Computed properties of LaSn3P4 (Pm-3m)

This crystal was built from SnP (Fm-3m) by replacing 25% of the Sn by La in an ordered pattern.

Method
The geometry is from r2SCAN (VASP, 450 eV cutoff) under symmetry constraints. Values from PBEsol (VASP) and the machine-learned potential PET-OMAD-S follow a separate relaxation.

Computing times, on virtual CPUs of a shared Intel Xeon server
Method | k-points | One run
r2SCAN (VASP) | 7×7×7 | 2.5 min on 1 CPU
PBEsol (VASP) | 7×7×7 | 83 s on 1 CPU
HLE17 (VASP) | 7×7×7 | 10 min on 1 CPU
SCAN (VASP) | 7×7×7 | 2.1 min on 2 CPUs
HSE06 (VASP) | 6×6×6 | 7.6 min on 16 CPUs
PET-OMAD-S | n/a | under 1 s on 1 CPU
One run is the wall time to compute the 8-atom cell from scratch, at fixed geometry with those k-points, plus any analysis of its bands, orbitals and charges, which differs between methods. HSE06 (VASP) takes its exact exchange from every second k-point along each axis.

A machine-learned potential finds that this structure, once disturbed, distorts and gains at least 12 meV per atom. In a related crystal, the density of states within 0.4 eV of E_F still moved on a denser k-mesh. The formation energy's elemental references include orthorhombic P. The density of states is a broadened average over interpolated bands, and can be 20% or more from the value at the Fermi level itself.

Structure
The crystal is cubic (Pm-3m). Its primitive cell in fractional coordinates:
a, b, c = 5.734, 5.734, 5.734 Å; α, β, γ = 90°, 90°, 90°
P 0.5 0.5 0.5
P 0.5 0 0
P 0 0.5 0
P 0 0 0.5
La 0 0 0
Sn 0 0.5 0.5
Sn 0.5 0 0.5
Sn 0.5 0.5 0

Stability
At 0 K, PBEsol finds it unstable, with imaginary vibration at the zone centre (down to 47i cm⁻¹).

Properties
Formation energy (eV/atom): r2SCAN gives −0.331, PBEsol gives −0.328, PET-OMAD-S gives −0.311
Volume per atom (Å³): r2SCAN gives 23.57, PBEsol gives 22.94, PET-OMAD-S gives 23.04
Bulk modulus (GPa): PBEsol gives 75, PET-OMAD-S gives 69
Density of states within 0.4 eV of E_F (states/eV per atom): r2SCAN gives 0.32, PBEsol gives 0.39
Shear modulus (GPa): PBEsol gives 36, PET-OMAD-S gives 21
Debye temperature from elasticity (K): PBEsol gives 298, PET-OMAD-S gives 231

It has no band gap in r2SCAN. It has none in HSE06 either.